Trigonal CdZn7Te8 from first principles

This crystal was built from CdZn7O8 (P3m1; itself made from ZnO by substitution) by replacing O by Te.

The geometry is from r2SCAN (our DFT code, 500 eV cutoff) under symmetry constraints. Single-point runs followed with the hybrid HSE06 (VASP).

Computing times, on virtual CPUs of a shared AMD EPYC server
Method | k-points | One run
r2SCAN (our DFT code) | 7×7×1 | 58 s on 2 CPUs
r2SCAN+D3(BJ) (our DFT code) | 7×7×1 | 56 s on 1 CPU
TASK (VASP) | 7×7×1 | not given
r2SCAN0 (our DFT code) | 4×4×1 | 3.1 min on 4 CPUs
HSE06 (VASP) | 4×4×1 | not given
One run is the wall time to compute the 16-atom cell from scratch, at fixed geometry with those k-points, plus any analysis of its bands, orbitals and charges, which differs between methods.

Spin-orbit coupling is left out of the properties listed below, though the crystal holds Te. For the thermal conductivity, force constants were fitted to randomly displaced supercells, with k-meshes of their own, for the phonons' Boltzmann equation with three-phonon, four-phonon and isotope scattering. The crystal is perfect, ordered and at its 0 K volume, and conduction and scattering by electrons are left out. With r2SCAN or PBEsol, half of about 90 measured crystals came within a fifth and nine in ten within a factor of 2, not counting the softest and most anharmonic, for which no value is given. A random alloy can conduct several times less than an ordered one, and tens of times less if its masses differ widely. A learned potential lacks long-range dipole forces, and is typically 10 to 25% from DFT.

Property | Method and value
Band gap (eV) | r2SCAN gives 1.50, HSE06 gives 1.92
Formation energy (eV/atom) | r2SCAN gives −0.551
Volume per atom (Å³) | r2SCAN gives 29.38
Mean lattice thermal conductivity at 300 K (W/(m K)) | r2SCAN gives 7.8

In r2SCAN the gap is direct; the valence edge is mainly Te p; the conduction edge is mainly Zn s and Te s. r2SCAN0 typically makes a semiconductor's gap 0.7 eV too wide. The hybrid r2SCAN0 in our DFT code disagrees on the band gap, giving 2.90 eV. LDA+U in the program VASP disagrees on the band gap, giving 0.87 eV.

At 0 K, r2SCAN finds no imaginary vibration at the zone centre, though PBEsol in our DFT code finds a vibration that is very soft or unstable.

The crystal is trigonal (P3m1). Its primitive cell in fractional coordinates:
a, b, c = 4.346, 4.346, 28.734 Å; α, β, γ = 90°, 90°, 120°
Te 0.6667 0.3333 0.2162
Te 0.3333 0.6667 0.0931
Te 0.6667 0.3333 0.4618
Te 0.3333 0.6667 0.3393
Te 0.6667 0.3333 0.7239
Te 0.3333 0.6667 0.6009
Te 0.6667 0.3333 0.9701
Te 0.3333 0.6667 0.847
Zn 0.6667 0.3333 0.1239
Zn 0.3333 0.6667 0.0008
Zn 0.6667 0.3333 0.3698
Zn 0.3333 0.6667 0.247
Zn 0.6667 0.3333 0.6316
Zn 0.6667 0.3333 0.8777
Zn 0.3333 0.6667 0.7547
Cd 0.3333 0.6667 0.5029